Computed properties of In2SnS (I-42d)

In2SnS was built from In2SnSe (I-42d) by replacing Se by S.

We optimised the atoms and lattice with plane-wave r2SCAN, keeping the symmetry. For comparison we relaxed it with PBEsol.

Computing times, on virtual CPUs of a shared AMD EPYC server
Method | k-points | One run
r2SCAN | 6×6×6 | 72 s on 1 CPU
PBEsol | 6×6×6 | 45 s on 1 CPU
r2SCAN+D3(BJ) | 6×6×6 | 51 s on 1 CPU
One run is the wall time to compute the 8-atom cell from scratch, at fixed geometry with those k-points, plus any analysis of its bands, orbitals and charges, which differs between methods.

The formation energy's elemental references include the S8 molecule. For the thermal conductivity, force constants were fitted to randomly displaced supercells, with k-meshes of their own, for the phonons' Boltzmann equation with three-phonon, four-phonon and isotope scattering. The crystal is perfect, ordered and at its 0 K volume, and conduction and scattering by electrons are left out. With r2SCAN or PBEsol, half of about 90 measured crystals came within a fifth and nine in ten within a factor of 2, not counting the softest and most anharmonic, for which no value is given. Where a gap was too narrow for Born charges, long-range dipole forces are left out, which in tests changed a value by up to about 10%. A learned potential lacks long-range dipole forces, and is typically 10 to 25% from DFT.

Formation energy (eV/atom): r2SCAN gives −0.314, PBEsol gives −0.186
Volume per atom (Å³): r2SCAN gives 31.06, PBEsol gives 30.52
Mean lattice thermal conductivity at 300 K (W/(m K)): r2SCAN gives 4.26, PBEsol gives 3.46
Bulk modulus (GPa): PBEsol gives 42

It has no band gap in r2SCAN.

At 0 K, r2SCAN finds no imaginary vibration at the zone centre.

The crystal is tetragonal (I-42d). Its primitive cell in JSON:
{"lattice_angstrom": [[-3.1166, 3.1166, 6.3948], [3.1166, -3.1166, 6.3948], [3.1166, 3.1166, -6.3948]], "species": ["S", "S", "In", "In", "In", "In", "Sn", "Sn"], "fractional": [[0.25, 0.75, 0.5], [0.5, 0.5, 0.0], [0.6085, 0.625, 0.4835], [0.375, 0.8585, 0.9835], [0.1415, 0.125, 0.5165], [0.875, 0.3915, 0.0165], [0.75, 0.25, 0.5], [0.0, 0.0, 0.0]]}